Relaxed structures: BaBi2

In BaBi2, a fraction x of the Bi atoms was replaced by Sb. Every composition used one cell of 12 atoms with 8 of these sites, and the atoms and the lattice relaxed.

BaBi2 (I41/amd), relaxed in PBEsol (our DFT code):
{"group": "I4_1/amd", "origin": 2, "cell": {"a": 6.665, "c": 9.482}, "sites": [["Ba", "4a", 0, 0.25, 0.875], ["Bi", "8d", 0, 0, 0.5]]}

BaBi2 (I41/amd), relaxed in SOGGA (VASP):
{"group": "I4_1/amd", "origin": 2, "cell": {"a": 6.632, "c": 9.425}, "sites": [["Ba", "4a", 0, 0.25, 0.875], ["Bi", "8d", 0, 0, 0.5]]}

BaBi2 (I41/amd), relaxed in r2SCAN (our DFT code):
{"group": "I4_1/amd", "origin": 2, "cell": {"a": 6.757, "c": 9.631}, "sites": [["Ba", "4a", 0, 0.25, 0.875], ["Bi", "8d", 0, 0, 0.5]]}

BaBi2 (I41/amd), relaxed in HSE06 (our DFT code):
{"group": "I4_1/amd", "origin": 2, "cell": {"a": 6.737, "c": 9.594}, "sites": [["Ba", "4a", 0, 0.25, 0.875], ["Bi", "8d", 0, 0, 0.5]]}

Ba4Bi7Sb (P2/m), relaxed in r2SCAN (our DFT code):
{"group": "P2/m", "cell": {"a": 6.501, "b": 6.981, "c": 9.583, "beta": 90.43}, "sites": [["Ba", "2m", 0.2505, 0, 0.87], ["Ba", "2n", 0.2519, 0.5, 0.6244], ["Bi", "1b", 0, 0.5, 0], ["Bi", "1c", 0, 0, 0.5], ["Bi", "1e", 0.5, 0.5, 0], ["Bi", "4o", 0.2525, 0.2501, 0.2516], ["Sb", "1g", 0.5, 0, 0.5]]}

BaBiSb (C2/c), relaxed in PBEsol (our DFT code):
{"group": "C2/c", "cell": {"a": 9.282, "b": 9.254, "c": 6.524, "beta": 134.34}, "sites": [["Ba", "4e", 0, 0.373, 0.25], ["Bi", "4c", 0.25, 0.25, 0], ["Sb", "4a", 0, 0, 0]]}

BaBiSb (C2/c), relaxed in SOGGA (VASP):
{"group": "C2/c", "cell": {"a": 9.226, "b": 9.198, "c": 6.491, "beta": 134.34}, "sites": [["Ba", "4e", 0, 0.3731, 0.25], ["Bi", "4c", 0.25, 0.25, 0], ["Sb", "4a", 0, 0, 0]]}

BaBiSb (C2/c), relaxed in r2SCAN (our DFT code):
{"group": "C2/c", "cell": {"a": 9.411, "b": 9.376, "c": 6.627, "beta": 134.23}, "sites": [["Ba", "4e", 0, 0.3725, 0.25], ["Bi", "4c", 0.25, 0.25, 0], ["Sb", "4a", 0, 0, 0]]}

BaBiSb (C2/c), relaxed in HSE06 (our DFT code):
{"group": "C2/c", "cell": {"a": 9.385, "b": 9.352, "c": 6.599, "beta": 134.33}, "sites": [["Ba", "4e", 0, 0.3727, 0.25], ["Bi", "4c", 0.25, 0.25, 0], ["Sb", "4a", 0, 0, 0]]}

Ba2BiSb3 (C2/m), relaxed in PBEsol (our DFT code):
{"group": "C2/m", "cell": {"a": 11.087, "b": 6.729, "c": 6.301, "beta": 123.75}, "sites": [["Ba", "4i", 0.1255, 0.5, 0.8742], ["Bi", "2a", 0, 0, 0], ["Sb", "2c", 0, 0, 0.5], ["Sb", "4f", 0.25, 0.25, 0.5]]}

Ba2BiSb3 (C2/m), relaxed in r2SCAN (our DFT code):
{"group": "C2/m", "cell": {"a": 11.249, "b": 6.869, "c": 6.366, "beta": 123.69}, "sites": [["Ba", "4i", 0.1268, 0.5, 0.8753], ["Bi", "2a", 0, 0, 0], ["Sb", "2c", 0, 0, 0.5], ["Sb", "4f", 0.25, 0.25, 0.5]]}

BaSb2 (I41/amd), relaxed in PBEsol (our DFT code):
{"group": "I4_1/amd", "origin": 2, "cell": {"a": 6.42, "c": 9.214}, "sites": [["Ba", "4a", 0, 0.25, 0.875], ["Sb", "8d", 0, 0, 0.5]]}

BaSb2 (I41/amd), relaxed in SOGGA (VASP):
{"group": "I4_1/amd", "origin": 2, "cell": {"a": 6.389, "c": 9.138}, "sites": [["Ba", "4a", 0, 0.25, 0.875], ["Sb", "8d", 0, 0, 0.5]]}

BaSb2 (I41/amd), relaxed in r2SCAN (our DFT code):
{"group": "I4_1/amd", "origin": 2, "cell": {"a": 6.386, "c": 9.766}, "sites": [["Ba", "4a", 0, 0.25, 0.875], ["Sb", "8d", 0, 0, 0.5]]}
